Relaxed structures: BaPdSi3

In BaPdSi3, every Pd atom was replaced by Ag or Au. Each began in the structure of BaPdSi3, and the atoms and the lattice relaxed within its symmetry.

BaPdSi3 (I4mm), relaxed in WC (GPAW):
{"group": "I4mm", "cell": {"a": 4.394, "c": 10.116}, "sites": [["Ba", "2a", 0, 0, 0.9986], ["Pd", "2a", 0, 0, 0.6444], ["Si", "2a", 0, 0, 0.389], ["Si", "4b", 0, 0.5, 0.2537]]}

BaPdSi3 (I4mm), relaxed in OFR2 (VASP):
{"group": "I4mm", "cell": {"a": 4.395, "c": 10.126}, "sites": [["Ba", "2a", 0, 0, 0.9986], ["Pd", "2a", 0, 0, 0.6452], ["Si", "2a", 0, 0, 0.3883], ["Si", "4b", 0, 0.5, 0.2536]]}

BaPdSi3 (I4mm), relaxed in HISS+SOC (our DFT code):
{"group": "I4mm", "cell": {"a": 4.376, "c": 10.199}, "sites": [["Ba", "2a", 0, 0, 0.9983], ["Pd", "2a", 0, 0, 0.6454], ["Si", "2a", 0, 0, 0.3872], ["Si", "4b", 0, 0.5, 0.2542]]}

BaPdSi3 (I4mm), relaxed in optB88-vdW (SIESTA):
{"group": "I4mm", "cell": {"a": 4.484, "c": 10.277}, "sites": [["Ba", "2a", 0, 0, 0.0006], ["Pd", "2a", 0, 0, 0.6437], ["Si", "2a", 0, 0, 0.3863], ["Si", "4b", 0, 0.5, 0.2543]]}

BaAgSi3 (I4mm), relaxed in PBEsol (our DFT code):
{"group": "I4mm", "cell": {"a": 4.449, "c": 10.213}, "sites": [["Ag", "2a", 0, 0, 0.6366], ["Ba", "2a", 0, 0, 0.0029], ["Si", "2a", 0, 0, 0.3807], ["Si", "4b", 0, 0.5, 0.2595]]}

BaAgSi3 (I4mm), relaxed in OFR2 (VASP):
{"group": "I4mm", "cell": {"a": 4.474, "c": 10.263}, "sites": [["Ag", "2a", 0, 0, 0.6374], ["Ba", "2a", 0, 0, 0.0035], ["Si", "2a", 0, 0, 0.3799], ["Si", "4b", 0, 0.5, 0.2593]]}

BaAgSi3 (I4mm), relaxed in HISS+SOC (our DFT code):
{"group": "I4mm", "cell": {"a": 4.451, "c": 10.466}, "sites": [["Ag", "2a", 0, 0, 0.6346], ["Ba", "2a", 0, 0, 0.0034], ["Si", "2a", 0, 0, 0.3784], ["Si", "4b", 0, 0.5, 0.2615]]}

BaAgSi3 (I4mm), relaxed in optB88-vdW (SIESTA):
{"group": "I4mm", "cell": {"a": 4.557, "c": 10.478}, "sites": [["Ag", "2a", 0, 0, 0.6341], ["Ba", "2a", 0, 0, 0.0054], ["Si", "2a", 0, 0, 0.3793], ["Si", "4b", 0, 0.5, 0.2602]]}

BaAuSi3 (I4mm), relaxed in PBEsol (our DFT code):
{"group": "I4mm", "cell": {"a": 4.477, "c": 9.966}, "sites": [["Au", "2a", 0, 0, 0.6408], ["Ba", "2a", 0, 0, 0.0006], ["Si", "2a", 0, 0, 0.382], ["Si", "4b", 0, 0.5, 0.258]]}

BaAuSi3 (I4mm), relaxed in WC (GPAW):
{"group": "I4mm", "cell": {"a": 4.499, "c": 10.024}, "sites": [["Au", "2a", 0, 0, 0.6404], ["Ba", "2a", 0, 0, 0.0014], ["Si", "2a", 0, 0, 0.3811], ["Si", "4b", 0, 0.5, 0.2582]]}

BaAuSi3 (I4mm), relaxed in OFR2 (VASP):
{"group": "I4mm", "cell": {"a": 4.498, "c": 9.998}, "sites": [["Au", "2a", 0, 0, 0.6418], ["Ba", "2a", 0, 0, 0.0013], ["Si", "2a", 0, 0, 0.3812], ["Si", "4b", 0, 0.5, 0.2575]]}

BaAuSi3 (I4mm), relaxed in r2SCAN+SOC (our DFT code):
{"group": "I4mm", "cell": {"a": 4.512, "c": 10.093}, "sites": [["Au", "2a", 0, 0, 0.6433], ["Ba", "2a", 0, 0, 0.0011], ["Si", "2a", 0, 0, 0.3806], ["Si", "4b", 0, 0.5, 0.2571]]}

BaAuSi3 (I4mm), relaxed in HSE06 (our DFT code):
{"group": "I4mm", "cell": {"a": 4.496, "c": 10.1}, "sites": [["Au", "2a", 0, 0, 0.6419], ["Ba", "2a", 0, 0, 0.0007], ["Si", "2a", 0, 0, 0.3802], ["Si", "4b", 0, 0.5, 0.2583]]}

BaAuSi3 (I4mm), relaxed in HISS+SOC (our DFT code):
{"group": "I4mm", "cell": {"a": 4.474, "c": 10.061}, "sites": [["Au", "2a", 0, 0, 0.6424], ["Ba", "2a", 0, 0, 0], ["Si", "2a", 0, 0, 0.3807], ["Si", "4b", 0, 0.5, 0.2581]]}

BaAuSi3 (I4mm), relaxed in optB88-vdW (SIESTA):
{"group": "I4mm", "cell": {"a": 4.585, "c": 10.203}, "sites": [["Au", "2a", 0, 0, 0.6389], ["Ba", "2a", 0, 0, 0.003], ["Si", "2a", 0, 0, 0.38], ["Si", "4b", 0, 0.5, 0.2587]]}
